Crystal record: AuZnGa (P-62m)

The starting structure is that of MgAuGa (P-62m), with Mg replaced by Zn.

The geometry is from r2SCAN (our DFT code, 500 eV cutoff) under symmetry constraints. Values from PBEsol (our DFT code) and the machine-learned potential SevenNet-0 follow a separate relaxation.

Computing times, on virtual CPUs of a shared Intel Xeon (Granite Rapids) server
Method | k-points | One run
r2SCAN (our DFT code) | 5×5×10 | 2.8 min on 1 CPU
r2SCAN (GPAW) | 5×5×10 | not given
PBEsol (our DFT code) | 5×5×10 | 2.6 min on 1 CPU
SevenNet-0 | n/a | under 1 s on 1 CPU
One run is the wall time to compute the 9-atom cell from scratch, at fixed geometry with those k-points, plus any analysis of its bands, orbitals and charges, which differs between methods.

The density of states is a broadened average over interpolated bands, and can be 20% or more from the value at the Fermi level itself.

The crystal is hexagonal (P-62m). Its primitive cell in extended XYZ format, in Å:
9
Lattice="3.6095 -6.2519 0 3.6095 6.2519 0 0 0 3.3384" pbc="T T T"
Zn 1.35 2.339 0
Zn 4.518 0 0
Zn 1.35 -2.339 0
Ga 2.574 4.458 1.669
Ga 2.071 0 1.669
Ga 2.574 -4.458 1.669
Au 0 0 0
Au 3.61 2.084 1.669
Au 3.61 -2.084 1.669

At 0 K, SevenNet-0 finds almost no stiffness against one strain.

Formation energy (eV/atom): r2SCAN gives −0.131, PBEsol gives −0.161, SevenNet-0 gives −0.188
Volume per atom (Å³): r2SCAN gives 16.74, PBEsol gives 16.41, SevenNet-0 gives 17.63
Density of states at E_F (states/eV per atom): r2SCAN gives 0.26, PBEsol gives 0.26
Highest phonon at Γ (cm⁻¹): PBEsol gives 195, SevenNet-0 gives 157

It has no band gap in r2SCAN. With 7×7×13 k-points in place of 5×5×10, r2SCAN gives a density of states at E_F of 0.30 states/eV per atom.